Relaxed structures: AgCuS6

One point defect at a time was put into AgCuS6: S vacancy (next to 2 Cu and 1 S); Ag-on-Cu antisite; Xe interstitial. The perfect cell has 32 atoms. Its lattice was held, and the atoms relaxed.

AgCuS6 (P-1), relaxed in r2SCAN+D3(BJ):
{"group": "P-1", "cell": {"a": 3.58, "b": 6.661, "c": 7.287, "alpha": 83.24, "beta": 75.78, "gamma": 90.0}, "sites": [["Ag", "1a", 0, 0, 0], ["Cu", "1c", 0, 0.5, 0], ["S", "2i", 0.305, 0.7378, 0.3906], ["S", "2i", 0.3736, 0.0201, 0.253], ["S", "2i", 0.4039, 0.5376, 0.1923]]}

AgCuS6 (P-1), relaxed in rVV10:
{"group": "P-1", "cell": {"a": 3.632, "b": 6.688, "c": 7.398, "alpha": 94.94, "beta": 104.21, "gamma": 90.0}, "sites": [["Ag", "1a", 0, 0, 0], ["Cu", "1c", 0, 0.5, 0], ["S", "2i", 0.3026, 0.7372, 0.6048], ["S", "2i", 0.3718, 0.0166, 0.7434], ["S", "2i", 0.4008, 0.5261, 0.8016]]}

A neutral S vacancy (next to 2 Cu and 1 S) in AgCuS6 (P-1), 32-atom cell, relaxed in r2SCAN+D3(BJ):
31
Lattice="5.2423 0.6031 -7.1327 -1.8598 -6.1071 -6.7297 -7.2137 6.6004 -0.1552" pbc="T T T"
S 1.594 -2.516 -12.693
S -2.035 0.974 -12.24
S 1.634 -3.903 -11.184
S -3.733 -0.92 -9.681
S -0.219 -0.801 -9.749
S 3.437 -0.02 -8.886
S -3.729 0.837 -8.687
S -0.144 0.925 -8.702
S -7.327 0.869 -8.589
S 3.443 -2.03 -8.516
S -0.147 -2.34 -8.406
S -3.702 -2.437 -8.306
Cu -1.962 4.006 -7.351
Ag -2.037 7.133 -7.265
Cu 1.696 -2.606 -7.113
Cu -1.889 -2.71 -6.964
Ag 1.729 0.504 -7.046
Ag -5.474 0.531 -6.88
Ag -1.927 0.543 -6.93
S -3.711 3.488 -6.019
S -0.156 3.599 -5.969
S -0.059 -3.023 -5.663
S 3.487 0.351 -5.266
S -0.08 0.394 -5.207
S -3.671 0.304 -5.103
S -3.682 2.187 -4.393
S -0.097 2.24 -4.429
S -7.266 2.203 -4.294
S -5.407 5.247 -2.902
S -5.402 3.712 -1.556
Cu -3.604 3.363 -0.175

A neutral S vacancy (next to 2 Cu and 1 S) in AgCuS6 (P-1), 32-atom cell, relaxed in rVV10:
31
Lattice="5.3204 0.4909 -7.2511 -1.8889 -6.2507 -6.9507 -7.3179 6.6301 -0.049" pbc="T T T"
S 1.62 -2.648 -12.921
S -2.076 0.792 -12.403
S 1.662 -4.101 -11.426
S -0.258 -0.957 -9.964
S -3.784 -1.053 -9.882
S 3.488 -0.117 -9.064
S 3.494 -2.171 -8.792
S -3.777 0.686 -8.804
S -0.172 0.757 -8.845
S -0.152 -2.571 -8.663
S -7.403 0.695 -8.737
S -3.757 -2.651 -8.547
Cu -1.989 3.894 -7.454
Cu 1.721 -2.748 -7.323
Ag -2.056 7.07 -7.289
Ag 1.738 0.411 -7.164
Cu -1.921 -2.856 -7.149
Ag -5.548 0.394 -6.952
Ag -1.952 0.391 -7.001
S -3.764 3.473 -6.07
S -0.159 3.548 -5.997
S -0.064 -3.077 -5.802
S 3.537 0.297 -5.363
S -0.086 0.293 -5.23
S -3.718 0.234 -5.119
S -3.724 2.147 -4.412
S -0.114 2.163 -4.431
S -7.387 2.15 -4.303
S -5.436 5.225 -2.893
S -5.472 3.62 -1.578
Cu -3.651 3.348 -0.129

A neutral Ag-on-Cu antisite in AgCuS6 (P-1), 32-atom cell, relaxed in r2SCAN+D3(BJ):
32
Lattice="5.2423 0.6031 -7.1327 -1.8598 -6.1071 -6.7297 -7.2137 6.6004 -0.1552" pbc="T T T"
Ag 3.386 -5.461 -13.821
S 1.432 -2.577 -12.513
S -1.98 0.834 -12.244
S 1.48 -4.055 -11.114
S -0.013 -0.901 -9.757
S 3.45 -0.924 -9.782
S -3.907 -0.976 -9.691
S -3.767 0.81 -8.782
S -0.136 0.875 -8.823
S -7.322 0.83 -8.674
S -3.721 4.206 -8.512
S 0.035 -2.379 -8.359
S -3.873 -2.449 -8.287
Cu 1.559 3.901 -7.201
Ag -1.919 0.505 -7.05
Ag 1.663 0.576 -7.071
Cu -5.446 3.851 -7.095
Cu -1.944 3.876 -7.148
Ag -1.888 -2.779 -6.869
Ag -5.495 0.521 -6.947
S -0.166 3.545 -5.784
S -3.671 3.47 -5.742
S 0.098 -3.11 -5.451
S -0.102 0.284 -5.265
S 3.463 0.276 -5.318
S -3.667 0.212 -5.22
S -0.123 2.075 -4.36
S -3.648 2.001 -4.312
S -7.082 2.017 -4.202
S -5.481 5.147 -2.852
S -1.814 0.264 -1.744
S -5.458 3.678 -1.422

A neutral Ag-on-Cu antisite in AgCuS6 (P-1), 32-atom cell, relaxed in rVV10:
32
Lattice="5.3204 0.4909 -7.2511 -1.8889 -6.2507 -6.9507 -7.3179 6.6301 -0.049" pbc="T T T"
S 1.45 -2.703 -12.726
S -2.005 0.664 -12.426
S 1.493 -4.247 -11.35
S -0.005 -1.078 -9.977
S 3.499 -1.093 -10.004
S -3.973 -1.148 -9.913
S -3.824 0.641 -8.95
S -0.138 0.698 -8.983
S -7.428 0.662 -8.841
S 0.038 -2.622 -8.601
S -3.775 4.012 -8.633
S -3.932 -2.683 -8.526
Cu 1.588 3.804 -7.269
Ag -1.949 0.381 -7.163
Ag 1.689 0.463 -7.188
Cu -5.528 3.753 -7.157
Cu -1.97 3.778 -7.213
Ag -5.575 0.407 -7.062
Ag -1.916 -2.908 -7.038
Ag -1.883 -6.197 -6.913
S -0.165 3.544 -5.793
S -3.725 3.473 -5.741
S 0.1 -3.133 -5.55
S 3.515 0.228 -5.394
S -3.722 0.153 -5.284
S -0.103 0.224 -5.326
S -0.122 2.019 -4.373
S -3.703 1.945 -4.323
S -7.177 1.962 -4.212
S -5.558 5.12 -2.852
S -1.84 0.212 -1.799
S -5.536 3.592 -1.433
